Relaxed structures: Cu2CdSnO4

Biaxial strain was applied to Cu2CdSnO4 in the (0001) plane. Positive strain is tensile. The atoms and the rest of the lattice relaxed, so that the only stress is the imposed one.

Cu2CdSnO4 (P-3m1), -0.75% biaxial strain in the (0001) plane, spin-polarized, relaxed in PBEsol (VASP):
{"group": "P-3m1", "cell": {"a": 3.386, "c": 11.552}, "sites": [["Cd", "1a", 0, 0, 0], ["Cu", "2d", "1/3", "2/3", 0.2507], ["O", "2d", "1/3", "2/3", 0.0989], ["O", "2d", "1/3", "2/3", 0.4112], ["Sn", "1b", 0, 0, 0.5]]}

Cu2CdSnO4 (P-3m1), +0.75% biaxial strain in the (0001) plane, spin-polarized, relaxed in PBEsol (VASP):
{"group": "P-3m1", "cell": {"a": 3.437, "c": 11.422}, "sites": [["Cd", "1a", 0, 0, 0], ["Cu", "2d", "1/3", "2/3", 0.2508], ["O", "2d", "1/3", "2/3", 0.0974], ["O", "2d", "1/3", "2/3", 0.4125], ["Sn", "1b", 0, 0, 0.5]]}

Cu2CdSnO4 (P-3m1), +1.5% biaxial strain in the (0001) plane, spin-polarized, relaxed in PBEsol (VASP):
{"group": "P-3m1", "cell": {"a": 3.463, "c": 11.359}, "sites": [["Cd", "1a", 0, 0, 0], ["Cu", "2d", "1/3", "2/3", 0.2509], ["O", "2d", "1/3", "2/3", 0.0967], ["O", "2d", "1/3", "2/3", 0.4132], ["Sn", "1b", 0, 0, 0.5]]}

Cu2CdSnO4 (P-3m1), +1.5% biaxial strain in the (0001) plane, other dimensions held, spin-polarized, relaxed in PBEsol (VASP):
{"group": "P-3m1", "cell": {"a": 3.463, "c": 11.487}, "sites": [["Cd", "1a", 0, 0, 0], ["Cu", "2d", "1/3", "2/3", 0.2507], ["O", "2d", "1/3", "2/3", 0.0976], ["O", "2d", "1/3", "2/3", 0.4122], ["Sn", "1b", 0, 0, 0.5]]}
